CoAgSn (I4mm)

CoAgSn was modelled from CoAgAl (I4mm; itself made from Al by substitution) by replacing Al by Sn.

Structure relaxed by PBEsol in our DFT code. Also run on that structure: LDA (VASP).

Computing times, on virtual CPUs of a shared Intel Xeon (Granite Rapids) server
Method | k-points | One run
PBEsol (our DFT code) | 14×14×14 | 2 min on 2 CPUs
LDA (VASP) | 14×14×14 | not given
One run is the wall time to compute the 3-atom cell from scratch, at fixed geometry with those k-points, plus any analysis of its bands, orbitals and charges, which differs between methods.

The plasma energy is the unscreened one, from the bands' slopes on the Fermi surface, which was sampled on a fine grid of its own, and not on the k-mesh. It is not the plasmon's energy, which is shifted by transitions between bands. Among metals that have been measured, Drude fits to optical data mostly come within 10% of such values for simple and noble metals. They are up to about 40% lower for transition metals and their compounds, and lower still for strongly correlated ones. The mean over directions is a root mean square. Bulk CoAgSn was computed with parallel spins. At its relaxed geometry under PBEsol, the lower of two antiparallel starts ends within 15 meV per magnetic atom, so the true order is left open.

The crystal is tetragonal (I4mm). Its primitive cell in POSCAR format:
CoAgSn
1.0
0 -3.2101 0
-3.2101 0 0
1.605 -1.605 -4.6687
Sn Co Ag
1 1 1
Direct
0.3136 0.6864 0.3729
0.6797 0.3203 0.6407
0.0068 0.9932 0.9864

Method | Formation energy (eV/atom) | Spin moment per atom (μB) | Volume per atom (Å³) | Drude plasma energy (mean over directions), in eV
PBEsol | 0.232 | 0.24 | 16.04 | 4.54
LDA | n/a | 0.22 | n/a | n/a

It has no band gap in PBEsol, and the states at the Fermi level are mainly Co d. r2SCAN in our DFT code has no result, as it didn't converge within the allowed steps. The machine-learned potential MACE-MPA-0 has no result, as it relaxes the crystal to another structure.

At 0 K, PBEsol finds no imaginary vibration at the zone centre. In PBEsol it is unstable against its elements.